Crystal record: HfTiH4 (R-3m)

The starting structure is that of TiH2 (Fm-3m), with half of the Ti replaced by Hf in one ordered arrangement.

Method
Structure relaxed by PBE in the program GPAW. Relaxed separately: the machine-learned potential PET-MAD-S 1.6.

Computing times, on virtual CPUs of a shared server
Method | k-points | One run
PBE (GPAW) | 12×12×12 | 2.5 min on 2 CPUs
PET-MAD-S 1.6 | n/a | under 1 s on 1 CPU
One run is the wall time to compute the 6-atom cell from scratch, at fixed geometry with those k-points, plus any analysis of its bands, orbitals and charges, which differs between methods.

The density of states is a broadened average over interpolated bands, and can be 20% or more from the value at the Fermi level itself.

Structure
The crystal is trigonal (R-3m). Its primitive cell in extended XYZ format, in Å:
6
Lattice="1.6513 2.8601 0 -1.6513 2.8601 0 0 -1.9067 5.1275" pbc="T T T"
H 0 1.907 0.549
H 0 0 1.899
H 0 3.813 3.228
H 0 1.907 4.579
Ti 0 0 0
Hf 0 1.907 2.564

Stability
At 0 K, PBE finds almost no stiffness against one strain.

Properties
Property | PBE | PET-MAD-S 1.6
Formation energy (eV/atom) | −0.470 | −0.507
Volume per atom (Å³) | 8.07 | 7.97
Bulk modulus (GPa) | n/a | 127
Density of states at E_F (states/eV per atom) | 0.38 | n/a
Highest phonon at Γ (cm⁻¹) | 1361 | 1377

It has no band gap in PBE, and the states at the Fermi level are mainly Ti d and Hf d.